Relaxed structures: TiAl3

In TiAl3, every Ti atom was replaced by Nb or Ta. Each began in the structure of TiAl3, and the atoms and the lattice relaxed within its symmetry.

NbAl3 (I4/mmm), relaxed in LDA (GPAW):
{"group": "I4/mmm", "cell": {"a": 3.794, "c": 8.51}, "sites": [["Al", "2b", 0, 0, 0.5], ["Al", "4d", 0, 0.5, 0.25], ["Nb", "2a", 0, 0, 0]]}

TaAl3 (I4/mmm), relaxed in LDA (GPAW):
{"group": "I4/mmm", "cell": {"a": 3.799, "c": 8.446}, "sites": [["Al", "2b", 0, 0, 0.5], ["Al", "4d", 0, 0.5, 0.25], ["Ta", "2a", 0, 0, 0]]}
